MgPdF6 (Fm-3m)

This crystal was modelled from CaPdF6 (Fm-3m) by replacing Ca by Mg.

We optimised the atoms and lattice with plane-wave HSE06 in VASP, keeping the symmetry. We then ran G0W0@r2SCAN (VASP) on the result. For comparison we relaxed it with r2SCAN (VASP).

Computing times, on virtual CPUs of a shared Intel Xeon server
Method | k-points | One run
HSE06 (VASP) | 4×4×4 | 7 min on 8 CPUs
r2SCAN (VASP) | 6×6×6 | 2.4 min on 1 CPU
HLE17 (VASP) | 6×6×6 | 3.4 min on 1 CPU
DD-RSH-CAM (VASP) | 3×3×3 | 6.7 min on 1 CPU
G0W0@r2SCAN (VASP) | 4×4×4 | 5.8 min on 12 CPUs
evGW0@PBEsol (VASP) | 2×2×2 | 4.7 min on 2 CPUs
G0W0+BSE (VASP) | 4×4×4 | 64 s on 16 CPUs
One run is the wall time to compute the 8-atom cell from scratch, at fixed geometry with those k-points, plus any analysis of its bands, orbitals and charges, which differs between methods. One run of DD-RSH-CAM (VASP) leaves out the run for its permittivity. Semilocal runs correct the energies, forces and stresses of HSE06 (VASP) for a coarse k-mesh, and a single run's time leaves them out. The time of a method with +BSE in its name includes its semilocal bands and screening, but not the run whose gap it borrows.

A machine-learned potential finds that this structure, once disturbed, distorts and gains at least 35 meV per atom. The G0W0@r2SCAN gap is rough, as its basis and k-mesh aren't fully converged.

The crystal is cubic (Fm-3m). Its primitive cell in POSCAR format:
MgPdF6
1.0
0 3.8746 3.8746
3.8746 0 3.8746
3.8746 3.8746 0
F Mg Pd
6 1 1
Direct
0.7443 0.2557 0.2557
0.2557 0.7443 0.7443
0.2557 0.7443 0.2557
0.7443 0.2557 0.7443
0.2557 0.2557 0.7443
0.7443 0.7443 0.2557
0 0 0
0.5 0.5 0.5

Property | HSE06 | G0W0@r2SCAN | r2SCAN
Band gap (eV) | 3.79 | 5.56 | 1.88
Formation energy (eV/atom) | −2.203 | n/a | −2.324
Volume per atom (Å³) | 14.54 | n/a | 14.49
Harmonic-mean electron mass (m_e) | n/a | n/a | 1.181

In HSE06 the gap is direct; the valence edge is mainly F p and Pd d; the conduction edge is mainly Pd d and F p. The self-consistent evGW0@PBEsol in the program VASP gives a band gap of 5.98 eV. The hybrid DD-RSH-CAM in the program VASP disagrees on the band gap, giving 7.97 eV. Excitons were added by the Bethe-Salpeter equation (G0W0+BSE, in VASP), on r2SCAN bands moved rigidly to the gap of G0W0@r2SCAN. In tests, such excitons' binding energies lay 10 to 90% above those of published calculations. The ions are held still. In a polar crystal their screening weakens the real binding, at times severalfold if it is well under 1 eV. In G0W0+BSE, the lowest direct exciton's binding energy is 4.19 eV. The binding energy counts from the smallest direct gap, and that exciton is dark or weak.

A sample of this composition has been made, with a cell that fits R-3 (Henkel et al., 1968).

At 0 K, PBEsol in the program VASP finds it unstable, with imaginary vibration at the zone centre (down to 91i cm⁻¹).